Relaxed structures: CdHgZn2Se2Te2

In CdHgZn2Se2Te2, a fraction x of the Cd atoms was replaced by Be. Every composition used one cell of 16 atoms with 2 of these sites, and the atoms and the lattice relaxed.

CdHgZn2Se2Te2 (Pmm2), relaxed in PBEsol (VASP):
{"group": "Pmm2", "cell": {"a": 4.267, "b": 8.624, "c": 6.113}, "sites": [["Cd", "1b", 0, 0.5, 0.0198], ["Hg", "1a", 0, 0, 0.0159], ["Se", "2g", 0, 0.2507, 0.2721], ["Te", "1c", 0.5, 0, 0.7242], ["Te", "1d", 0.5, 0.5, 0.7283], ["Zn", "2h", 0.5, 0.2508, 0.4838]]}

BeHgZn2Se2Te2 (Pmm2), relaxed in PBEsol (VASP):
{"group": "Pmm2", "cell": {"a": 4.118, "b": 8.281, "c": 5.85}, "sites": [["Be", "1b", 0, 0.5, 0.0247], ["Hg", "1a", 0, 0, 0.0183], ["Se", "2g", 0, 0.281, 0.2491], ["Te", "1c", 0.5, 0, 0.7007], ["Te", "1d", 0.5, 0.5, 0.7922], ["Zn", "2h", 0.5, 0.2729, 0.4829]]}
